Relaxed structures: Mg2LaAu4Zn

Films of Mg2LaAu4Zn with (11-20) faces were cut to different thicknesses. Each has the bulk's composition, and bare surfaces. Indices refer to the conventional cell of the ordered crystal (R-3m). The in-plane lattice was held at the bulk's, and all atoms relaxed.

Mg2LaAu4Zn (R-3m), relaxed in PBEsol:
{"group": "R-3m", "cell": {"a": 4.52, "c": 26.595}, "sites": [["Au", "6c", 0, 0, 0.1312], ["Au", "6c", 0, 0, 0.3995], ["La", "3a", 0, 0, 0], ["Mg", "6c", 0, 0, 0.2367], ["Zn", "3b", 0, 0, 0.5]]}

The (11-20) surface of Mg2LaAu4Zn (R-3m), 4.5 Å film, relaxed in r2SCAN:
16
Lattice="9.4313 0.0507 0 -2.2152 7.5251 0 0 0 15.2601" pbc="T T F"
Zn 4.716 0.025 6.077
Au 5.201 2.725 6.242
Au 2.015 4.851 6.242
Mg 2.559 2.127 6.47
Mg 4.657 5.449 6.47
Au 7.22 0.751 6.671
La -1.108 3.763 6.72
Au -0.004 6.825 6.671
La 0 0 8.54
Au 1.104 3.062 8.589
Au 6.113 4.513 8.589
Mg 5.765 1.686 8.79
Mg 1.451 5.89 8.79
Au 3.123 1.088 9.018
Au 4.093 6.487 9.018
Zn 3.608 3.788 9.183

The (11-20) surface of Mg2LaAu4Zn (R-3m), 4.5 Å film, relaxed in PBEsol:
16
Lattice="9.2413 0 0 -2.211 7.5106 0 0 0 15.2601" pbc="T T F"
Mg 2.321 1.95 6.347
Mg 4.71 5.561 6.347
Au 4.956 2.791 6.442
Au 2.074 4.72 6.442
Zn 4.621 0 6.577
Au 7.095 0.861 6.65
La -1.105 3.755 6.733
Au -0.065 6.65 6.65
La 0 0 8.527
Au 1.041 2.895 8.61
Au 5.989 4.616 8.61
Zn 3.515 3.755 8.683
Au 3.179 0.964 8.818
Au 3.851 6.546 8.818
Mg 5.815 1.805 8.913
Mg 1.215 5.705 8.913

The (11-20) surface of Mg2LaAu4Zn (R-3m), 6.8 Å film, relaxed in r2SCAN:
24
Lattice="9.4313 0.0507 0 -2.2152 7.5251 0 0 0 17.5202" pbc="T T F"
Mg 2.485 2.08 6.372
Au 5.193 2.82 6.403
Au 2.023 4.756 6.403
Mg 4.731 5.495 6.372
Zn 4.716 0.025 6.504
Au 7.289 0.774 6.584
Au -0.073 6.802 6.584
La -1.108 3.763 6.652
La 0 0 8.76
Au 3.456 1.09 8.76
Mg 6.121 1.799 8.76
Au 1.049 2.961 8.76
Zn 3.608 3.788 8.76
Au 6.167 4.615 8.76
Mg 1.095 5.776 8.76
Au 3.76 6.486 8.76
Au 7.289 0.774 10.936
La -1.108 3.763 10.868
Au -0.073 6.802 10.936
Zn 4.716 0.025 11.017
Mg 2.485 2.08 11.149
Au 5.193 2.82 11.117
Au 2.023 4.756 11.117
Mg 4.731 5.495 11.149

The (11-20) surface of Mg2LaAu4Zn (R-3m), 6.8 Å film, relaxed in PBEsol:
24
Lattice="9.2413 0 0 -2.211 7.5106 0 0 0 17.5202" pbc="T T F"
Mg 2.333 2.026 6.37
Mg 4.697 5.485 6.37
Au 5.029 2.78 6.471
Au 2.001 4.73 6.471
Zn 4.621 0 6.554
Au 7.166 0.764 6.569
La -1.105 3.755 6.649
Au -0.136 6.747 6.569
La 0 0 8.76
Au 3.316 1.052 8.76
Mg 6.019 1.752 8.76
Au 0.983 2.953 8.76
Zn 3.515 3.755 8.76
Au 6.047 4.558 8.76
Mg 1.012 5.759 8.76
Au 3.714 6.459 8.76
La -1.105 3.755 10.871
Zn 4.621 0 10.966
Au 7.166 0.764 10.951
Au 5.029 2.78 11.049
Au 2.001 4.73 11.049
Au -0.136 6.747 10.951
Mg 2.333 2.026 11.15
Mg 4.697 5.485 11.15

The (11-20) surface of Mg2LaAu4Zn (R-3m), 9.0 Å film, relaxed in r2SCAN:
32
Lattice="9.4313 0.0507 0 -2.2152 7.5251 0 0 0 19.7803" pbc="T T F"
Mg 2.46 2.024 6.445
Mg 4.756 5.552 6.445
Zn 4.716 0.025 6.533
Au 7.263 0.814 6.559
Au 5.104 2.792 6.555
La -1.108 3.763 6.556
Au 2.112 4.784 6.555
Au -0.047 6.761 6.559
Au 0.983 3.001 8.645
Au 6.233 4.574 8.645
La 0 0 8.678
Zn 3.608 3.788 8.718
Au 3.488 1.025 8.834
Mg 6.23 1.794 8.839
Mg 0.986 5.781 8.839
Au 3.728 6.551 8.834
Mg 2.094 2.019 10.941
Au 4.835 2.788 10.946
Au 2.381 4.788 10.946
Mg 5.122 5.557 10.941
Zn 4.716 0.025 11.062
Au 7.341 0.812 11.135
La -1.108 3.763 11.102
Au -0.125 6.764 11.135
La 0 0 13.225
Au 3.22 1.021 13.226
Au 1.061 2.999 13.221
Zn 3.608 3.788 13.248
Au 6.155 4.577 13.221
Au 3.996 6.554 13.226
Mg 5.864 1.79 13.335
Mg 1.352 5.786 13.335

The (11-20) surface of Mg2LaAu4Zn (R-3m), 9.0 Å film, relaxed in PBEsol:
32
Lattice="9.2413 0 0 -2.211 7.5106 0 0 0 19.7803" pbc="T T F"
Mg 2.346 1.997 6.429
Mg 4.684 5.514 6.429
La -1.105 3.755 6.545
Zn 4.621 0 6.57
Au 7.142 0.781 6.551
Au 4.995 2.748 6.576
Au 2.036 4.763 6.576
Au -0.111 6.73 6.551
La 0 0 8.681
Au 0.931 2.986 8.65
Zn 3.515 3.755 8.719
Au 6.099 4.525 8.65
Au 3.384 1.005 8.834
Mg 6.135 1.759 8.835
Mg 0.895 5.751 8.835
Au 3.646 6.506 8.834
Mg 2.001 1.996 10.946
Au 4.751 2.75 10.946
Au 2.279 4.76 10.946
Mg 5.03 5.515 10.946
Zn 4.621 0 11.061
Au 7.205 0.77 11.13
La -1.105 3.755 11.1
Au -0.175 6.741 11.13
La 0 0 13.235
Au 3.141 1.008 13.204
Au 0.994 2.974 13.229
Zn 3.515 3.755 13.21
Au 6.036 4.536 13.229
Au 3.889 6.503 13.204
Mg 5.79 1.758 13.352
Mg 1.241 5.752 13.352

The (11-20) surface of Mg2LaAu4Zn (R-3m), 11.3 Å film, relaxed in r2SCAN:
40
Lattice="9.4313 0.0507 0 -2.2152 7.5251 0 0 0 22.0405" pbc="T T F"
Mg 2.492 2.031 6.417
Mg 4.724 5.545 6.417
Au 7.24 0.822 6.544
Au 5.12 2.819 6.517
Au 2.096 4.757 6.517
Au -0.024 6.754 6.544
Zn 4.716 0.025 6.564
La -1.108 3.763 6.574
La 0 0 8.607
Au 1.015 2.992 8.655
Au 6.201 4.584 8.655
Mg 6.159 1.791 8.828
Zn 3.608 3.788 8.782
Mg 1.057 5.785 8.828
Au 3.436 1.059 8.866
Au 3.78 6.517 8.866
Zn 4.716 0.025 11.02
Au 7.402 0.761 11.02
Mg 2.059 2.03 11.02
Au 4.876 2.811 11.02
La -1.108 3.763 11.02
Au 2.34 4.764 11.02
Mg 5.157 5.546 11.02
Au -0.186 6.814 11.02
Au 3.436 1.059 13.174
Mg 6.159 1.791 13.213
Mg 1.057 5.785 13.213
Au 3.78 6.517 13.174
Zn 3.608 3.788 13.258
La 0 0 13.434
Au 1.015 2.992 13.385
Au 6.201 4.584 13.385
Zn 4.716 0.025 15.477
Au 7.24 0.822 15.496
Au 5.12 2.819 15.524
La -1.108 3.763 15.466
Au 2.096 4.757 15.524
Au -0.024 6.754 15.496
Mg 2.492 2.031 15.624
Mg 4.724 5.545 15.624

The (11-20) surface of Mg2LaAu4Zn (R-3m), 11.3 Å film, relaxed in PBEsol:
40
Lattice="9.2413 0 0 -2.211 7.5106 0 0 0 22.0405" pbc="T T F"
Mg 2.364 1.986 6.405
Mg 4.666 5.525 6.405
Au 7.108 0.804 6.542
Au -0.078 6.706 6.542
Zn 4.621 0 6.617
Au 4.989 2.779 6.557
La -1.105 3.755 6.574
Au 2.042 4.731 6.557
La 0 0 8.593
Au 0.96 2.973 8.661
Au 6.07 4.537 8.661
Mg 6.055 1.761 8.843
Zn 3.515 3.755 8.766
Mg 0.975 5.75 8.843
Au 3.321 1.027 8.871
Au 3.709 6.483 8.871
Zn 4.621 0 11.02
Au 7.281 0.72 11.02
Mg 1.939 2.002 11.02
Au 4.736 2.773 11.02
La -1.105 3.755 11.02
Au 2.294 4.737 11.02
Mg 5.091 5.508 11.02
Au -0.251 6.791 11.02
Au 3.321 1.027 13.169
Mg 6.055 1.761 13.198
Mg 0.975 5.75 13.198
Au 3.709 6.483 13.169
Zn 3.515 3.755 13.275
La 0 0 13.447
Au 0.96 2.973 13.38
Au 6.07 4.537 13.38
Zn 4.621 0 15.423
Au 7.108 0.804 15.499
Au 4.989 2.779 15.483
La -1.105 3.755 15.467
Au 2.042 4.731 15.483
Au -0.078 6.706 15.499
Mg 2.364 1.986 15.636
Mg 4.666 5.525 15.636
